PbBi6S10 (R-3m)

This crystal was modelled from PbBi6Te10 (R-3m) by replacing Te by S.

PBE+D3(BJ): plane-wave DFT (VASP), gave the structure
PET-OMat-S+D3(BJ): machine-learned potential, relaxed for itself

Computing times, on virtual CPUs of a shared server
Method | k-points | One run
PBE+D3(BJ) (VASP) | 6×6×6 | 3.9 min on 8 CPUs
PET-OMat-S+D3(BJ) | n/a | under 1 s on 1 CPU
One run is the wall time to compute the 17-atom cell from scratch, at fixed geometry with those k-points, plus any analysis of its bands, orbitals and charges, which differs between methods.

Spin-orbit coupling is left out of the properties listed below, though the crystal holds Bi and Pb. The formation energy's elemental references include the S8 molecule.

The crystal is trigonal (R-3m). Its primitive cell in extended XYZ format, in Å:
17
Lattice="2.0146 -3.4895 0 2.0146 3.4895 0 -2.0146 1.1632 30.8522" pbc="T T T"
S 0 2.326 29.064
S 2.015 -1.163 1.788
S 2.015 1.163 25.788
S 0 0 5.064
S 0 2.326 23.252
S 2.015 -1.163 7.6
S 2.015 1.163 19.97
S 0 0 10.882
S 2.015 1.163 14.164
S 0 0 16.688
Pb 0 0 0
Bi 2.015 1.163 3.639
Bi 0 0 27.213
Bi 2.015 1.163 9.038
Bi 0 0 21.814
Bi 0 2.326 18.126
Bi 2.015 -1.163 12.727

Bi has 6 S at 2.73 to 2.97 Å; Pb has 6 S at 2.93 Å.

Property | PBE+D3(BJ) | PET-OMat-S+D3(BJ)
Band gap (eV) | 0.56 | n/a
Formation energy (eV/atom) | −0.490 | −0.491
Volume per atom (Å³) | 25.52 | 25.56
Bulk modulus (GPa) | n/a | 38
Harmonic-mean electron mass (m_e) | 0.230 | n/a
Harmonic-mean hole mass (m_e) | 0.35 | n/a

In PBE+D3(BJ) the gap is direct; the valence edge is mainly S p; the conduction edge is mainly Bi p. Local-orbital LDA in the program SIESTA disagrees on the band gap, giving 0.29 eV.

At 0 K, PET-OMat-S+D3(BJ) finds no imaginary vibration in a supercell of 68 atoms.